Crystal record: MgZn5S5Te (P3m1)

This crystal was derived from HgZn5S5Te (P3m1; itself made from ZnS by substitution) by replacing Hg by Mg.

Structure relaxed by PBE in the program VASP. Relaxed separately: the machine-learned potential MACE-MPA-0.

Computing times, on virtual CPUs of a shared server
Method | k-points | One run
PBE (VASP) | 7×7×1 | 1.7 min on 1 CPU
TPSS (VASP) | 7×7×1 | 18 min on 2 CPUs
MACE-MPA-0 | n/a | under 1 s on 1 CPU
One run is the wall time to compute the 12-atom cell from scratch, at fixed geometry with those k-points, plus any analysis of its bands, orbitals and charges, which differs between methods.

The formation energy's elemental references include the S8 molecule.

data_MgZn5S5Te
_symmetry_space_group_name_H-M 'P3m1'
_symmetry_Int_Tables_number 156
_cell_length_a 3.948
_cell_length_b 3.948
_cell_length_c 19.66
_cell_angle_alpha 90
_cell_angle_beta 90
_cell_angle_gamma 120
loop_
_atom_site_label
_atom_site_fract_x
_atom_site_fract_y
_atom_site_fract_z
S1 0.6667 0.3333 0.4593
S2 0.6667 0.3333 0.7753
S3 0.3333 0.6667 0.3016
S4 0 0 0.6175
S5 0 0 0.1435
Zn1 0.3333 0.6667 0.8126
Zn2 0.6667 0.3333 0.3394
Zn3 0.6667 0.3333 0.6552
Zn4 0.3333 0.6667 0.182
Zn5 0 0 0.4973
Te1 0.3333 0.6667 0.9476
Mg1 0 0 0.0186

Mg has 1 S at 2.46 and 3 Te at 2.67 Å.

Property | Method and value
Formation energy (eV/atom) | PBE gives −0.754, MACE-MPA-0 gives −0.766
Volume per atom (Å³) | PBE gives 22.11, MACE-MPA-0 gives 22.06
Bulk modulus (GPa) | MACE-MPA-0 gives 57

It has no band gap in PBE.

At 0 K, MACE-MPA-0 finds no imaginary vibration in a supercell of 48 atoms.